Hexagonal LaRh3Co3Sn4 from first principles

The starting structure is that of LaRh6Ge4 (P-6m2), with the Rh on one of its sites replaced by Co, and Ge replaced by Sn.

Method
VASP relaxed the atoms and the lattice in PBE, with PBE PAW potentials (Co, Rh_pv, Sn_d, La), a 520 eV cutoff, Gaussian smearing of 0.1 eV and 4×4×3 k-points along the computed cell's own vectors. The spins are collinear and spin–orbit coupling is left out, so no moment has an orbital part. An atom's moment is the part within a sphere round it, so the atoms' moments needn't add up to the cell's. In a test, such moments on V to Ni lay typically 0.2 to 0.4 μB from measured ordered moments. In a test, a search of spin orders like the one below ended with antiparallel spins for three in four known antiferromagnets, and with parallel ones for seven in eight ferromagnets.

Computing times, on virtual CPUs of a shared Intel Xeon server
Method | k-points | Work | Runs | Total CPU time
PBE (VASP) | 4×4×3 | 1 cell of 22 atoms, relaxed | 8 | 17 h
A total includes any relaxation, mostly from another method's geometry, and further runs for band edges, spin states, other properties or references, whose cells and meshes can differ.

The PBE formation energy is against the pure elements, each relaxed by the same method, and has no fitted corrections. In a test on known compounds, such values lay typically 0.05 eV per atom from measured enthalpies, and over 0.18 in one case of ten. It doesn't show whether the crystal is stable against other compounds.

Results
Net spin moment of the 22-atom cell: PBE gives 0.00 μB
Formation energy: PBE gives −0.251 eV/atom
Volume: PBE gives 18.00 Å³ per atom

In PBE the state given has antiparallel spins that cancel, and no gap or one of under 0.1 eV. Its spins started with sizes of 2.5 μB on Co. The cell was doubled to hold this order. The crystal was first relaxed from a start with parallel spins, and two other patterns of signs were then tried at that geometry. The lower lay 5 meV per atom of Co below the first state, so it was relaxed in its turn and is the one given. The first had no atom with a moment of 0.1 μB or more, with a net moment of 0.01 μB for this cell. So small a difference leaves the true order open. The relaxation kept the symmetry of the atoms and their starting spins. Any distortions of under 0.02 Å were then averaged out.

Structure
The crystal is hexagonal (P-6m2). Its 22-atom cell in POSCAR format:
LaRh3Co3Sn4
1.0
7.5573 0 0
-3.7786 6.5448 0
0 0 8.007
Co Rh Sn La
6 6 8 2
Direct
0.4639 0.9278 0
0.0722 0.5361 0
0.4639 0.5361 0
0.4639 0.9278 0.5
0.0722 0.5361 0.5
0.4639 0.5361 0.5
0.7983 0.5965 0.25
0.4035 0.2017 0.25
0.7983 0.2017 0.25
0.7983 0.5965 0.75
0.4035 0.2017 0.75
0.7983 0.2017 0.75
0.6667 0.3333 0
0.1992 0.3984 0.25
0.6016 0.8008 0.25
0.1992 0.8008 0.25
0.6667 0.3333 0.5
0.1992 0.3984 0.75
0.6016 0.8008 0.75
0.1992 0.8008 0.75
0 0 0
0 0 0.5

Spin moments in μB, in the same order of atoms:
PBE: 0.52 0.52 0.52 −0.52 −0.52 −0.52 0.00 0.00 0.00 0.00 0.00 0.00 −0.01 0.00 0.00 0.00 0.01 0.00 0.00 0.00 −0.01 0.01